Computed properties of Sc2CuInO5 (P3m1)

This crystal was built from Sc2CuGaO5 (P3m1; itself made from Ge2Sb2Te5 by substitution) by replacing Ga by In.

r2SCAN+rVV10: meta-GGA DFT (VASP), gave the structure
TPSSh: hybrid DFT (VASP), at the r2SCAN+rVV10 geometry
rev-vdW-DF2: plane-wave DFT (VASP), relaxed for itself
RPA@r2SCAN: random-phase approximation (VASP), at the r2SCAN+rVV10 geometry

Computing times, on virtual CPUs of a shared AMD EPYC server
Method | k-points | One run
r2SCAN+rVV10 (VASP) | 9×9×2 | 3.9 min on 2 CPUs
rev-vdW-DF2 (VASP) | 9×9×2 | 1.8 min on 1 CPU
MS2 (VASP) | 9×9×2 | 6.5 min on 1 CPU
MS-B86bl (VASP) | 9×9×2 | 4.2 min on 1 CPU
TPSSh (VASP) | 5×5×1 | 5.9 min on 4 CPUs
HSE06 (VASP) | 7×7×2 | 25 min on 16 CPUs
RPA@r2SCAN (VASP) | n/a | 65 min on 16 CPUs
One run is the wall time to compute the 9-atom cell from scratch, at fixed geometry with those k-points, plus any analysis of its bands, orbitals and charges, which differs between methods. Semilocal runs correct the energies, forces and stresses of HSE06 (VASP) for a coarse k-mesh, and a single run's time leaves them out. The RPA's time for a cell covers about twenty starts of its program, on the primitive cell and several k-meshes, which count as one run.

A machine-learned potential finds that this structure, once disturbed, distorts and gains at least 139 meV per atom. The RPA's numerical error is about 5 meV per atom in a crystal with a clear gap and 15 in one without, or at times three times that, so it doesn't resolve smaller differences. TPSSh is a global hybrid on the meta-GGA TPSS. A review of the runs doubts the band gap from TPSSh (VASP), as the run may have ended in a false, metastable or unconverged electronic or spin state. A review of the runs doubts the band gap from TPSSh (VASP), as the k-mesh, or the interpolation on it, may be too coarse.

Trigonal, P3m1 (No. 156), with a = 3.253 Å, c = 11.932 Å
O 1a (0, 0, 0.0156), 1c (2/3, 1/3, 0.7886), 1b (1/3, 2/3, 0.2153), 1b (1/3, 2/3, 0.6094), 1c (2/3, 1/3, 0.3928)
Sc 1a (0, 0, 0.6768), 1a (0, 0, 0.3399)
Cu 1b (1/3, 2/3, 0.8649)
In 1c (2/3, 1/3, 0.0965)

Sc has 6 O at 1.98 to 2.39 Å; In has 6 O at 2.11 to 2.35 Å; Cu has 3 O at 2.09 Å.

Property | r2SCAN+rVV10 | TPSSh | rev-vdW-DF2 | RPA@r2SCAN
Band gap (eV) | 0.00 | 0.27 | 0.00 | n/a
Formation energy (eV/atom) | −2.524 | n/a | −2.402 | −2.457
Volume per atom (Å³) | 12.15 | n/a | 12.42 | n/a

It has no band gap in r2SCAN+rVV10.